Relaxed structures: TaWMoP3

In TaWMoP3, a fraction x of the P atoms was replaced by As. Every composition used one cell of 12 atoms with 6 of these sites, and the atoms and the lattice relaxed.

TaWMoP3 (Pm), relaxed in LDA (VASP):
{"group": "Pm", "cell": {"a": 3.226, "b": 3.204, "c": 8.558, "beta": 100.85}, "sites": [["Mo", "1a", 0.6642, 0, 0.3285], ["P", "1b", 0.1119, 0.5, 0.2237], ["P", "1b", 0.4466, 0.5, 0.8932], ["P", "1b", 0.7751, 0.5, 0.5504], ["Ta", "1a", 0.3334, 0, 0.6669], ["W", "1a", 0.0021, 0, 0.004]]}

TaWMoAs3 (Pm), relaxed in LDA (VASP):
{"group": "Pm", "cell": {"a": 3.325, "b": 3.351, "c": 8.814, "beta": 100.85}, "sites": [["As", "1b", 0.2244, 0.5, 0.4486], ["As", "1b", 0.5537, 0.5, 0.1076], ["As", "1b", 0.8881, 0.5, 0.7763], ["Mo", "1a", 0.3357, 0, 0.6714], ["Ta", "1a", 0.6666, 0, 0.333], ["W", "1a", 0.9981, 0, 0.9964]]}
